Relaxed structures: Cd2HgS3

Biaxial strain was applied to Cd2HgS3 in the (001) plane. Positive strain is tensile. The atoms and the rest of the lattice relaxed, so that the only stress is the imposed one.

Cd2HgS3 (Imm2), -0.75% biaxial strain in the (001) plane, relaxed in PBEsol (our DFT code):
{"group": "Imm2", "cell": {"a": 4.104, "b": 12.296, "c": 5.9}, "sites": [["Cd", "4d", 0, 0.3331, 0.0006], ["Hg", "2a", 0, 0, 0.9993], ["S", "2b", 0, 0.5, 0.7533], ["S", "4d", 0, 0.1678, 0.7481]]}

Cd2HgS3 (Imm2), -0.75% biaxial strain in the (001) plane, relaxed in PBE (SIESTA):
{"group": "Imm2", "cell": {"a": 4.195, "b": 12.556, "c": 6.019}, "sites": [["Cd", "4d", 0, 0.3328, 0.0005], ["Hg", "2a", 0, 0, 0.0003], ["S", "2b", 0, 0.5, 0.7541], ["S", "4d", 0, 0.168, 0.7473]]}

Cd2HgS3 (Imm2), -1.5% biaxial strain in the (001) plane, relaxed in PBEsol (our DFT code):
{"group": "Imm2", "cell": {"a": 4.073, "b": 12.203, "c": 5.964}, "sites": [["Cd", "4d", 0, 0.333, 0.0006], ["Hg", "2a", 0, 0, 0.9993], ["S", "2b", 0, 0.5, 0.7533], ["S", "4d", 0, 0.1678, 0.7481]]}

Cd2HgS3 (Imm2), -1.5% biaxial strain in the (001) plane, relaxed in PBE (SIESTA):
{"group": "Imm2", "cell": {"a": 4.164, "b": 12.461, "c": 6.084}, "sites": [["Cd", "4d", 0, 0.3327, 0.0005], ["Hg", "2a", 0, 0, 0.0004], ["S", "2b", 0, 0.5, 0.7542], ["S", "4d", 0, 0.1679, 0.7472]]}

Cd2HgS3 (Imm2), -2.25% biaxial strain in the (001) plane, relaxed in PBEsol (our DFT code):
{"group": "Imm2", "cell": {"a": 4.042, "b": 12.11, "c": 6.027}, "sites": [["Cd", "4d", 0, 0.333, 0.9994], ["Hg", "2a", 0, 0, 0.0008], ["S", "2b", 0, 0.5, 0.2468], ["S", "4d", 0, 0.1678, 0.2519]]}

Cd2HgS3 (Imm2), -2.25% biaxial strain in the (001) plane, relaxed in r2SCAN (our DFT code):
{"group": "Imm2", "cell": {"a": 4.079, "b": 12.221, "c": 6.083}, "sites": [["Cd", "4d", 0, 0.3331, 0.9993], ["Hg", "2a", 0, 0, 0.001], ["S", "2b", 0, 0.5, 0.2466], ["S", "4d", 0, 0.168, 0.252]]}

Cd2HgS3 (Imm2), -2.25% biaxial strain in the (001) plane, relaxed in PBE (SIESTA):
{"group": "Imm2", "cell": {"a": 4.132, "b": 12.366, "c": 6.148}, "sites": [["Cd", "4d", 0, 0.3326, 0.9996], ["Hg", "2a", 0, 0, 0.9995], ["S", "2b", 0, 0.5, 0.2456], ["S", "4d", 0, 0.1679, 0.2528]]}

Cd2HgS3 (Imm2), -2.25% biaxial strain in the (001) plane, other dimensions held, relaxed in PBEsol (our DFT code):
{"group": "Imm2", "cell": {"a": 4.042, "b": 12.11, "c": 5.835}, "sites": [["Cd", "4d", 0, 0.3331, 0.9993], ["Hg", "2a", 0, 0, 0.0008], ["S", "2b", 0, 0.5, 0.2466], ["S", "4d", 0, 0.1679, 0.252]]}

Cd2HgS3 (Imm2), -2.25% biaxial strain in the (001) plane, other dimensions held, relaxed in PBE (SIESTA):
{"group": "Imm2", "cell": {"a": 4.132, "b": 12.366, "c": 5.953}, "sites": [["Cd", "4d", 0, 0.3328, 0.0006], ["Hg", "2a", 0, 0, 0], ["S", "2b", 0, 0.5, 0.7545], ["S", "4d", 0, 0.1681, 0.7471]]}
